Relaxed structures: Ti3SnS8

Sheets with different numbers of (0001) layers were taken from layered Ti3SnS8, stacked as in the bulk. Each sheet stands free in vacuum, and its atoms and in-plane lattice relaxed.

Ti3SnS8 (P-3m1), relaxed in r2SCAN+rVV10 (VASP):
{"group": "P-3m1", "cell": {"a": 6.994, "c": 5.748}, "sites": [["S", "2d", "1/3", "2/3", 0.2394], ["S", "6i", 0.1734, 0.3467, 0.7524], ["Sn", "1a", 0, 0, 0], ["Ti", "3e", 0, 0.5, 0]]}

A sheet of Ti3SnS8 (P-3m1), 1 layer, relaxed in PBE+D3(BJ) (GPAW):
12
Lattice="6.9321 0 0 -3.4661 6.0034 0 0 0 15.8754" pbc="T T F"
S 5.199 0.91 6.485
S 1.733 1.001 6.541
S 0.078 4.047 6.485
S 3.388 4.047 6.485
Ti 0 0 7.938
Ti 3.466 0 7.938
Sn -1.733 3.002 7.938
Ti 1.733 3.002 7.938
S 1.733 5.003 9.334
S 0.078 1.956 9.39
S 3.388 1.956 9.39
S -1.733 5.093 9.39

A sheet of Ti3SnS8 (P-3m1), 1 layer, relaxed in r2SCAN+rVV10 (VASP):
12
Lattice="6.9801 0 0 -3.4901 6.0449 0 0 0 15.8754" pbc="T T F"
S 5.235 0.929 6.507
S 0.068 4.069 6.507
S 3.422 4.069 6.507
S 1.745 1.007 6.561
Ti 0 0 7.938
Ti 3.49 0 7.938
Sn -1.745 3.022 7.938
Ti 1.745 3.022 7.938
S 1.745 5.037 9.314
S 0.068 1.976 9.368
S 3.422 1.976 9.368
S -1.745 5.115 9.368

A sheet of Ti3SnS8 (P-3m1), 2 layers, relaxed in PBE+D3(BJ) (GPAW):
24
Lattice="6.9273 0 0 -3.4636 5.9992 0 0 0 21.42" pbc="T T F"
S 5.195 0.875 6.428
S 0.108 4.062 6.428
S 3.356 4.062 6.428
S 1.732 1 6.514
Sn -1.732 3 7.788
Ti 0.009 0.005 7.924
Ti 3.455 0.005 7.924
Ti 1.732 2.989 7.924
S 0.052 1.969 9.326
S 3.411 1.969 9.326
S 1.732 4.999 9.31
S -1.732 5.06 9.326
S 5.195 0.939 12.094
S 1.732 1 12.11
S 0.052 4.03 12.094
S 3.411 4.03 12.094
Ti 1.732 3.01 13.496
Ti 0.009 5.994 13.496
Ti 3.455 5.994 13.496
Sn -1.732 3 13.632
S 1.732 4.999 14.906
S 0.108 1.938 14.992
S 3.356 1.938 14.992
S -1.732 5.124 14.992

A sheet of Ti3SnS8 (P-3m1), 2 layers, relaxed in r2SCAN+rVV10 (VASP):
24
Lattice="6.9801 0 0 -3.49 6.0449 0 0 0 21.42" pbc="T T F"
S 5.235 0.918 6.366
S 1.745 1.007 6.429
S 0.077 4.075 6.366
S 3.413 4.075 6.366
Ti 0.004 0.003 7.813
Ti 3.486 0.003 7.813
Sn -1.745 3.022 7.762
Ti 1.745 3.017 7.813
S 0.06 1.98 9.226
S 3.43 1.98 9.226
S 1.745 5.037 9.186
S -1.745 5.107 9.226
S 5.235 0.938 12.194
S 1.745 1.007 12.234
S 0.06 4.065 12.194
S 3.43 4.065 12.194
Ti 1.745 3.027 13.607
Ti 0.004 6.042 13.607
Ti 3.486 6.042 13.607
Sn -1.745 3.022 13.658
S 1.745 5.037 14.991
S 0.077 1.97 15.054
S 3.413 1.97 15.054
S -1.745 5.127 15.054
